Relaxed structures: Cr2TiW2N5

The Ti and Cr atoms of Cr2TiW2N5 were arranged in different patterns on the sites that they share. All patterns used one cell of 20 atoms with 6 of these sites, and the atoms and the lattice relaxed.

Cr2TiW2N5 (P3m1), P3m1 order with 10% unlike pairs, spin-polarized, relaxed in PBEsol (VASP):
{"group": "P3m1", "cell": {"a": 2.798, "c": 13.502}, "sites": [["Cr", "1a", 0, 0, 0.0987], ["Cr", "1a", 0, 0, 0.6987], ["N", "1c", "2/3", "1/3", 0.0012], ["N", "1c", "2/3", "1/3", 0.1953], ["N", "1c", "2/3", "1/3", 0.3989], ["N", "1c", "2/3", "1/3", 0.6084], ["N", "1c", "2/3", "1/3", 0.7964], ["Ti", "1a", 0, 0, 0.506], ["W", "1a", 0, 0, 0.2975], ["W", "1a", 0, 0, 0.8989]]}

Cr2TiW2N5 (P-6m2), P-6m2 order with 0% unlike pairs, relaxed in PBEsol (VASP):
{"group": "P-6m2", "cell": {"a": 2.802, "c": 26.948}, "sites": [["Cr", "2g", 0, 0, 0.2536], ["Cr", "2g", 0, 0, 0.4541], ["N", "1e", "2/3", "1/3", 0], ["N", "1f", "2/3", "1/3", 0.5], ["N", "2i", "2/3", "1/3", 0.1036], ["N", "2i", "2/3", "1/3", 0.2052], ["N", "2i", "2/3", "1/3", 0.3016], ["N", "2i", "2/3", "1/3", 0.4045], ["Ti", "2g", 0, 0, 0.0494], ["W", "2g", 0, 0, 0.154], ["W", "2g", 0, 0, 0.3533]]}
